Relaxed structures: BiFeO3

One point defect at a time was put into BiFeO3: Bi vacancy; Fe-on-Bi antisite. The perfect cell has 30 atoms. Its lattice was held, and the atoms relaxed.

A neutral Bi vacancy in BiFeO3 (R3c), 30-atom cell, spin-polarized, relaxed in PBEsol (VASP):
29
Lattice="-5.5451 0 0 2.7725 4.8022 0 0 0 -13.6337" pbc="T T T"
Bi 0 0 -13.505
O -1.191 2.064 -12.901
O 1.58 2.738 -12.901
O -0.389 4.802 -12.901
Fe -2.773 1.601 -12.014
Bi 0 3.201 -11.061
O -1.746 0.512 -10.78
O -4.229 1.256 -10.78
O -2.343 3.034 -10.78
Fe 0 0 -9.547
Bi -2.773 1.601 -8.967
O -0.382 1.654 -8.72
O 1.531 3.644 -8.72
O -1.149 4.306 -8.72
Fe 0 3.201 -7.652
O 1.273 2.268 -6.186
O -1.445 2.565 -6.186
O 0.171 4.771 -6.186
Fe -2.773 1.601 -5.406
Bi 0 3.201 -4.608
O -3.92 0.574 -3.89
O -1.309 1.121 -3.89
O -3.089 3.108 -3.89
Fe 0 0 -3.042
Bi -2.773 1.601 -2.252
O 0.342 1.532 -1.559
O -1.616 3.74 -1.559
O 1.274 4.332 -1.559
Fe 0 3.201 -0.698

A neutral Fe-on-Bi antisite in BiFeO3 (R3c), 30-atom cell, spin-polarized, relaxed in PBEsol (VASP):
30
Lattice="-5.5451 0 0 2.7725 4.8022 0 0 0 -13.6337" pbc="T T T"
Bi 0 0 -13.588
O -1.117 2.091 -12.977
O 1.52 2.789 -12.977
O -0.403 4.723 -12.977
Fe -2.773 1.601 -12.09
Bi 0 3.201 -11.284
O -1.655 0.481 -10.675
O -4.301 1.192 -10.675
O -2.362 3.129 -10.675
Fe 0 0 -9.78
Bi -2.773 1.601 -8.972
O -0.437 1.494 -8.391
O 1.697 3.676 -8.391
O -1.26 4.434 -8.391
Fe 0 3.201 -7.585
Fe 0 0 -6.933
O 0.965 1.711 -6.194
O -1.773 3.111 -6.194
O 0.808 4.782 -6.194
Fe -2.773 1.601 -5.393
Bi 0 3.201 -4.565
O -3.82 0.433 -3.905
O -1.237 1.277 -3.905
O -3.26 3.092 -3.905
Fe 0 0 -3.078
Bi -2.773 1.601 -2.232
O 0.396 1.52 -1.644
O -1.654 3.699 -1.644
O 1.258 4.385 -1.644
Fe 0 3.201 -0.762
